Relaxed structures: Pt3Al

In Pt3Al, one Pt atom in 24 (site 2 of 3) was replaced by Y, Er or Lu. All runs used one cell of 32 atoms, in which the atoms and the lattice relaxed.

Pt3Al (P4/mbm), relaxed in N12 (VASP):
{"group": "P4/mbm", "cell": {"a": 5.453, "c": 7.868}, "sites": [["Al", "4f", 0, 0.5, 0.2628], ["Pt", "4e", 0, 0, 0.2462], ["Pt", "4g", 0.1886, 0.6886, 0], ["Pt", "4h", 0.234, 0.266, 0.5]]}

Y substituting for Pt (site 2 of 3) in Pt3Al (P4/mbm), 1 in 24, relaxed in r2SCAN (our DFT code):
{"group": "Imm2", "cell": {"a": 7.769, "b": 16.006, "c": 7.778}, "sites": [["Al", "4d", 0, 0.133, 0.007], ["Al", "4d", 0, 0.1451, 0.4784], ["Al", "4d", 0, 0.3675, 0.9955], ["Al", "4d", 0, 0.3684, 0.4996], ["Pt", "2a", 0, 0, 0.3346], ["Pt", "2b", 0, 0.5, 0.3096], ["Pt", "2b", 0, 0.5, 0.6812], ["Pt", "4c", 0.1855, 0.5, 0.9991], ["Pt", "4c", 0.1864, 0, 0.0153], ["Pt", "4d", 0, 0.2463, 0.7572], ["Pt", "4d", 0, 0.2474, 0.2357], ["Pt", "8e", 0.2419, 0.2533, 0.4984], ["Pt", "8e", 0.2443, 0.3765, 0.7533], ["Pt", "8e", 0.2452, 0.3758, 0.2462], ["Y", "2a", 0, 0, 0.7078]]}

Y substituting for Pt (site 2 of 3) in Pt3Al (P4/mbm), 1 in 24, relaxed in PBEsol (our DFT code):
{"group": "Imm2", "cell": {"a": 7.731, "b": 15.957, "c": 7.733}, "sites": [["Al", "4d", 0, 0.1327, 0.0067], ["Al", "4d", 0, 0.144, 0.4806], ["Al", "4d", 0, 0.3677, 0.9967], ["Al", "4d", 0, 0.3686, 0.4992], ["Pt", "2a", 0, 0, 0.3296], ["Pt", "2b", 0, 0.5, 0.3077], ["Pt", "2b", 0, 0.5, 0.6843], ["Pt", "4c", 0.1874, 0.5, 0.9991], ["Pt", "4c", 0.1889, 0, 0.0137], ["Pt", "4d", 0, 0.2474, 0.7567], ["Pt", "4d", 0, 0.2477, 0.2375], ["Pt", "8e", 0.2428, 0.2529, 0.4986], ["Pt", "8e", 0.2451, 0.3765, 0.7527], ["Pt", "8e", 0.2465, 0.3756, 0.2463], ["Y", "2a", 0, 0, 0.7076]]}

Y substituting for Pt (site 2 of 3) in Pt3Al (P4/mbm), 1 in 24, relaxed in N12 (VASP):
{"group": "Imm2", "cell": {"a": 7.734, "b": 15.984, "c": 7.747}, "sites": [["Al", "4d", 0, 0.1312, 0.5002], ["Al", "4d", 0, 0.1322, 0.0041], ["Al", "4d", 0, 0.356, 0.5216], ["Al", "4d", 0, 0.3677, 0.992], ["Pt", "2a", 0, 0, 0.3181], ["Pt", "2a", 0, 0, 0.6899], ["Pt", "2b", 0, 0.5, 0.668], ["Pt", "4c", 0.1856, 0, 0.001], ["Pt", "4c", 0.1869, 0.5, 0.986], ["Pt", "4d", 0, 0.2523, 0.7646], ["Pt", "4d", 0, 0.2532, 0.2412], ["Pt", "8e", 0.2408, 0.2467, 0.5013], ["Pt", "8e", 0.2448, 0.1236, 0.2467], ["Pt", "8e", 0.2465, 0.1245, 0.7543], ["Y", "2b", 0, 0.5, 0.293]]}

Y substituting for Pt (site 2 of 3) in Pt3Al (P4/mbm), 1 in 24, relaxed in r2SCAN+D3(BJ) (our DFT code):
{"group": "Imm2", "cell": {"a": 7.732, "b": 15.934, "c": 7.736}, "sites": [["Al", "4d", 0, 0.133, 0.0068], ["Al", "4d", 0, 0.1447, 0.4794], ["Al", "4d", 0, 0.3675, 0.996], ["Al", "4d", 0, 0.3683, 0.4995], ["Pt", "2a", 0, 0, 0.3332], ["Pt", "2b", 0, 0.5, 0.3094], ["Pt", "2b", 0, 0.5, 0.6819], ["Pt", "4c", 0.1859, 0.5, 0.9991], ["Pt", "4c", 0.187, 0, 0.0144], ["Pt", "4d", 0, 0.2468, 0.757], ["Pt", "4d", 0, 0.2477, 0.2365], ["Pt", "8e", 0.2424, 0.2532, 0.4985], ["Pt", "8e", 0.2448, 0.3766, 0.7532], ["Pt", "8e", 0.2459, 0.3758, 0.2461], ["Y", "2a", 0, 0, 0.7074]]}

Y substituting for Pt (site 2 of 3) in Pt3Al (P4/mbm), 1 in 24, relaxed in HSE06 (our DFT code):
{"group": "Imm2", "cell": {"a": 7.751, "b": 15.991, "c": 7.748}, "sites": [["Al", "4d", 0, 0.1313, 0.9993], ["Al", "4d", 0, 0.1319, 0.4958], ["Al", "4d", 0, 0.3549, 0.978], ["Al", "4d", 0, 0.3668, 0.5084], ["Pt", "2a", 0, 0, 0.1806], ["Pt", "2a", 0, 0, 0.8084], ["Pt", "2b", 0, 0.5, 0.833], ["Pt", "4c", 0.1865, 0.5, 0.515], ["Pt", "4c", 0.1866, 0, 0.4988], ["Pt", "4d", 0, 0.252, 0.7367], ["Pt", "4d", 0, 0.2531, 0.2569], ["Pt", "8e", 0.2424, 0.2467, 0.9985], ["Pt", "8e", 0.2446, 0.1236, 0.2535], ["Pt", "8e", 0.2465, 0.1244, 0.7461], ["Y", "2b", 0, 0.5, 0.2078]]}

Lu substituting for Pt (site 2 of 3) in Pt3Al (P4/mbm), 1 in 24, relaxed in r2SCAN (our DFT code):
{"group": "Imm2", "cell": {"a": 7.759, "b": 15.99, "c": 7.754}, "sites": [["Al", "4d", 0, 0.1316, 0.9988], ["Al", "4d", 0, 0.1319, 0.4969], ["Al", "4d", 0, 0.3559, 0.9817], ["Al", "4d", 0, 0.367, 0.5052], ["Lu", "2b", 0, 0.5, 0.2074], ["Pt", "2a", 0, 0, 0.182], ["Pt", "2a", 0, 0, 0.8096], ["Pt", "2b", 0, 0.5, 0.8345], ["Pt", "4c", 0.1859, 0.5, 0.5124], ["Pt", "4c", 0.1874, 0, 0.5002], ["Pt", "4d", 0, 0.2517, 0.2577], ["Pt", "4d", 0, 0.2519, 0.7366], ["Pt", "8e", 0.242, 0.2468, 0.9985], ["Pt", "8e", 0.2459, 0.1231, 0.2529], ["Pt", "8e", 0.2496, 0.1239, 0.7456]]}

Lu substituting for Pt (site 2 of 3) in Pt3Al (P4/mbm), 1 in 24, relaxed in PBEsol (our DFT code):
{"group": "Imm2", "cell": {"a": 7.72, "b": 15.937, "c": 7.713}, "sites": [["Al", "4d", 0, 0.1327, 0.4947], ["Al", "4d", 0, 0.143, 0.0168], ["Al", "4d", 0, 0.3682, 0.5022], ["Al", "4d", 0, 0.3686, 0.0014], ["Lu", "2a", 0, 0, 0.7926], ["Pt", "2a", 0, 0, 0.1706], ["Pt", "2b", 0, 0.5, 0.1923], ["Pt", "2b", 0, 0.5, 0.8149], ["Pt", "4c", 0.1883, 0, 0.4886], ["Pt", "4c", 0.1893, 0.5, 0.4999], ["Pt", "4d", 0, 0.2482, 0.2618], ["Pt", "4d", 0, 0.2487, 0.7431], ["Pt", "8e", 0.2429, 0.2528, 0.0014], ["Pt", "8e", 0.2462, 0.3768, 0.7476], ["Pt", "8e", 0.2498, 0.3759, 0.2541]]}

Lu substituting for Pt (site 2 of 3) in Pt3Al (P4/mbm), 1 in 24, relaxed in N12 (VASP):
{"group": "Imm2", "cell": {"a": 7.726, "b": 15.973, "c": 7.729}, "sites": [["Al", "4d", 0, 0.1324, 0.007], ["Al", "4d", 0, 0.1434, 0.4801], ["Al", "4d", 0, 0.3683, 0.9968], ["Al", "4d", 0, 0.3688, 0.4993], ["Lu", "2a", 0, 0, 0.7068], ["Pt", "2a", 0, 0, 0.3323], ["Pt", "2b", 0, 0.5, 0.3103], ["Pt", "2b", 0, 0.5, 0.6823], ["Pt", "4c", 0.1862, 0, 0.0121], ["Pt", "4c", 0.1868, 0.5, 0.9998], ["Pt", "4d", 0, 0.2481, 0.7591], ["Pt", "4d", 0, 0.2484, 0.2359], ["Pt", "8e", 0.2408, 0.2532, 0.4987], ["Pt", "8e", 0.2458, 0.3767, 0.753], ["Pt", "8e", 0.2494, 0.3759, 0.2454]]}

Lu substituting for Pt (site 2 of 3) in Pt3Al (P4/mbm), 1 in 24, relaxed in r2SCAN+D3(BJ) (our DFT code):
{"group": "Imm2", "cell": {"a": 7.719, "b": 15.919, "c": 7.713}, "sites": [["Al", "4d", 0, 0.1317, 0.9988], ["Al", "4d", 0, 0.1319, 0.4974], ["Al", "4d", 0, 0.3562, 0.9825], ["Al", "4d", 0, 0.367, 0.5051], ["Lu", "2b", 0, 0.5, 0.207], ["Pt", "2a", 0, 0, 0.1827], ["Pt", "2a", 0, 0, 0.8094], ["Pt", "2b", 0, 0.5, 0.833], ["Pt", "4c", 0.1864, 0.5, 0.5118], ["Pt", "4c", 0.1878, 0, 0.5002], ["Pt", "4d", 0, 0.2513, 0.2569], ["Pt", "4d", 0, 0.2516, 0.7378], ["Pt", "8e", 0.2429, 0.247, 0.9985], ["Pt", "8e", 0.2462, 0.123, 0.2527], ["Pt", "8e", 0.2498, 0.3761, 0.2456]]}

Lu substituting for Pt (site 2 of 3) in Pt3Al (P4/mbm), 1 in 24, relaxed in HSE06 (our DFT code):
{"group": "Imm2", "cell": {"a": 7.744, "b": 15.974, "c": 7.729}, "sites": [["Al", "4d", 0, 0.1314, 0.9988], ["Al", "4d", 0, 0.1315, 0.4968], ["Al", "4d", 0, 0.3557, 0.9803], ["Al", "4d", 0, 0.3669, 0.5071], ["Lu", "2b", 0, 0.5, 0.2074], ["Pt", "2a", 0, 0, 0.1814], ["Pt", "2a", 0, 0, 0.8086], ["Pt", "2b", 0, 0.5, 0.8328], ["Pt", "4c", 0.1861, 0.5, 0.5128], ["Pt", "4c", 0.1881, 0, 0.4998], ["Pt", "4d", 0, 0.2514, 0.7372], ["Pt", "4d", 0, 0.2517, 0.2574], ["Pt", "8e", 0.2424, 0.2468, 0.9986], ["Pt", "8e", 0.2457, 0.1233, 0.2531], ["Pt", "8e", 0.2496, 0.1241, 0.7457]]}
